Relaxed structures: SrMg4Y3

In SrMg4Y3, one Mg atom in 16 was replaced by Li, Ag or Cd. All runs used one cell of 32 atoms, in which the atoms and the lattice relaxed.

SrMg4Y3 (P4/mmm), relaxed in r2SCAN:
{"group": "P4/mmm", "cell": {"a": 5.53, "c": 7.757}, "sites": [["Mg", "4i", 0, 0.5, 0.2652], ["Sr", "1a", 0, 0, 0], ["Y", "1b", 0, 0, 0.5], ["Y", "1c", 0.5, 0.5, 0], ["Y", "1d", 0.5, 0.5, 0.5]]}

Li substituting for Mg in SrMg4Y3 (P4/mmm), 1 in 16, relaxed in r2SCAN:
32
Lattice="5.5331 5.52 7.757 -5.5331 5.52 -7.757 -5.5331 -5.52 7.757" pbc="T T T"
Mg -5.533 2.76 -2.079
Mg -2.764 5.522 -2.056
Sr -5.533 0.007 -0.006
Sr 0 0.038 0.022
Y -8.267 2.76 -0.013
Y -2.799 2.76 -0.013
Sr -5.533 5.513 -0.007
Sr 0 5.482 0.022
Y -2.758 8.28 -0.001
Mg -8.279 -0.014 2.054
Mg -2.787 -0.014 2.054
Mg -5.533 2.76 2.063
Li 0 2.76 2.059
Mg -2.787 5.534 2.054
Mg 0 8.28 2.056
Y -8.297 -2.76 3.879
Y -2.769 -2.76 3.879
Y -5.533 0.005 3.885
Y 0 0.021 3.874
Y -2.754 2.76 3.876
Y 2.754 2.76 3.876
Y -5.533 5.515 3.885
Y 0 5.499 3.874
Mg -5.533 -2.76 5.674
Mg -2.769 0.002 5.701
Mg -5.533 2.76 5.714
Mg 0 2.76 5.732
Mg -2.769 5.518 5.701
Mg 2.769 5.518 5.701
Y -2.775 2.76 7.756
Mg -2.746 0.014 9.811
Mg 0 2.76 9.811

Li substituting for Mg in SrMg4Y3 (P4/mmm), 1 in 16, relaxed in PBEsol:
32
Lattice="5.4414 5.4291 7.6592 -5.4414 5.4291 -7.6592 -5.4414 -5.4291 7.6592" pbc="T T T"
Y -8.159 2.715 -3.827
Y -2.724 2.715 -3.827
Mg -5.441 2.715 -2.033
Mg -2.718 5.43 -2.019
Sr -5.441 0.005 -0.007
Sr 0 0.038 0.021
Y -8.133 2.715 -0.014
Y -2.749 2.715 -0.014
Sr -5.441 5.424 -0.007
Sr 0 5.391 0.021
Y -2.712 8.144 -0.003
Mg -8.141 -0.015 2.018
Mg -2.741 -0.015 2.018
Mg -5.441 2.715 2.019
Li 0 2.715 2.026
Mg -2.741 5.444 2.018
Mg 0 8.144 2.014
Y -5.441 0.009 3.838
Y 0 0.012 3.826
Y -2.715 2.715 3.828
Y 2.715 2.715 3.828
Y -5.441 5.42 3.838
Y 0 5.417 3.826
Mg -5.441 -2.715 5.608
Mg -2.723 0.001 5.64
Mg -2.723 5.428 5.64
Mg 2.723 5.428 5.64
Mg -5.441 2.715 5.657
Mg 0 2.715 5.662
Y -2.729 2.715 7.656
Mg -2.7 0.015 9.677
Mg 0 2.715 9.682

Ag substituting for Mg in SrMg4Y3 (P4/mmm), 1 in 16, relaxed in r2SCAN:
32
Lattice="5.5094 5.5004 7.7362 -5.5094 5.5004 -7.7362 -5.5094 -5.5004 7.7362" pbc="T T T"
Y -8.259 2.75 -3.857
Y -2.76 2.75 -3.857
Mg -5.509 2.75 -2.092
Mg -2.755 5.498 -2.045
Sr -5.509 0.043 -0.025
Sr 0 0.077 0.05
Sr 0 5.423 0.05
Sr -5.509 5.457 -0.025
Y -2.729 8.251 -0.015
Y -2.681 2.75 0.057
Mg -8.21 -0.058 2.037
Mg -2.808 -0.058 2.037
Mg -2.808 5.558 2.037
Mg -5.509 2.75 2.065
Ag 0 2.75 2.136
Mg 0 8.251 2.069
Y 0 0.121 3.799
Y -2.685 2.75 3.823
Y 2.685 2.75 3.823
Y 0 5.38 3.799
Y -5.509 0.013 3.884
Y -5.509 5.487 3.884
Mg -5.509 -2.75 5.611
Mg -2.754 -0.002 5.691
Mg -5.509 2.75 5.689
Mg -2.754 5.502 5.691
Mg 2.754 5.502 5.691
Mg 0 2.75 5.769
Y -2.78 2.75 7.721
Y -2.828 -2.75 7.793
Mg -2.701 0.058 9.774
Mg 0 2.75 9.771

Ag substituting for Mg in SrMg4Y3 (P4/mmm), 1 in 16, relaxed in PBEsol:
32
Lattice="5.4233 5.4177 7.6308 -5.4233 5.4177 -7.6308 -5.4233 -5.4177 7.6308" pbc="T T T"
Y -8.133 2.709 -3.808
Y -2.714 2.709 -3.808
Mg -5.423 2.709 -2.047
Mg -2.712 5.415 -2.009
Sr -5.423 0.037 -0.022
Sr 0 0.07 0.046
Sr 0 5.347 0.046
Sr -5.423 5.38 -0.022
Y -2.692 8.126 -0.012
Y -2.643 2.709 0.054
Mg -8.083 -0.055 2.002
Mg -2.764 -0.055 2.002
Mg -5.423 2.709 2.024
Mg -2.764 5.473 2.002
Mg 0 8.126 2.027
Ag 0 2.709 2.09
Y -5.423 0.009 3.828
Y 0 0.11 3.752
Y -2.649 2.709 3.775
Y 2.649 2.709 3.775
Y 0 5.308 3.752
Y -5.423 5.408 3.828
Mg -5.423 -2.709 5.547
Mg -2.712 -0.002 5.622
Mg -5.423 2.709 5.622
Mg -2.712 5.42 5.622
Mg 2.712 5.42 5.622
Mg 0 2.709 5.699
Y -2.731 2.709 7.619
Y -2.78 -2.709 7.685
Mg -2.66 0.055 9.632
Mg 0 2.709 9.625

Cd substituting for Mg in SrMg4Y3 (P4/mmm), 1 in 16, relaxed in r2SCAN:
32
Lattice="5.518 5.5186 7.7441 -5.518 5.5186 -7.7441 -5.518 -5.5186 7.7441" pbc="T T T"
Y -8.264 2.759 -3.865
Y -2.772 2.759 -3.865
Mg -5.518 2.759 -2.057
Mg -2.76 5.517 -2.049
Sr -5.518 0.016 -0.012
Sr 0 0.037 0.022
Y -2.709 2.759 0.033
Sr -5.518 5.503 -0.012
Sr 0 5.481 0.022
Y -2.75 8.278 -0.01
Mg -8.244 -0.039 2.047
Mg -2.792 -0.039 2.047
Mg -5.518 2.759 2.05
Mg -2.792 5.557 2.047
Cd 0 2.759 2.079
Mg 0 8.278 2.053
Y 0 0.044 3.842
Y 0 5.474 3.842
Y -5.518 0.016 3.88
Y -2.731 2.759 3.85
Y 2.731 2.759 3.85
Y -5.518 5.502 3.88
Mg -5.518 -2.759 5.633
Mg -2.758 -0.001 5.695
Mg -5.518 2.759 5.7
Mg 0 2.759 5.732
Mg -2.758 5.52 5.695
Mg 2.758 5.52 5.695
Y -2.768 2.759 7.734
Y -2.809 -2.759 7.777
Mg -2.726 0.039 9.791
Mg 0 2.759 9.801

Cd substituting for Mg in SrMg4Y3 (P4/mmm), 1 in 16, relaxed in PBEsol:
32
Lattice="5.4318 5.4338 7.6428 -5.4318 5.4338 -7.6428 -5.4318 -5.4338 7.6428" pbc="T T T"
Y -8.137 2.717 -3.817
Y -2.727 2.717 -3.817
Mg -5.432 2.717 -2.016
Mg -2.717 5.432 -2.013
Sr -5.432 0.011 -0.01
Sr 0 0.033 0.02
Y -2.67 2.717 0.032
Sr -5.432 5.423 -0.01
Sr 0 5.401 0.02
Y -2.712 8.151 -0.008
Mg -8.118 -0.034 2.011
Mg -2.745 -0.034 2.011
Mg -5.432 2.717 2.01
Cd 0 2.717 2.047
Mg -2.745 5.467 2.011
Mg 0 8.151 2.013
Y -5.432 0.014 3.826
Y 0 0.038 3.794
Y -2.693 2.717 3.802
Y 2.693 2.717 3.802
Y -5.432 5.42 3.826
Y 0 5.396 3.794
Mg -5.432 -2.717 5.573
Mg -2.715 -0.002 5.63
Mg -5.432 2.717 5.636
Mg -2.715 5.435 5.63
Mg 2.715 5.435 5.63
Mg 0 2.717 5.661
Y -2.72 2.717 7.635
Y -2.762 -2.717 7.674
Mg -2.687 0.034 9.654
Mg 0 2.717 9.663
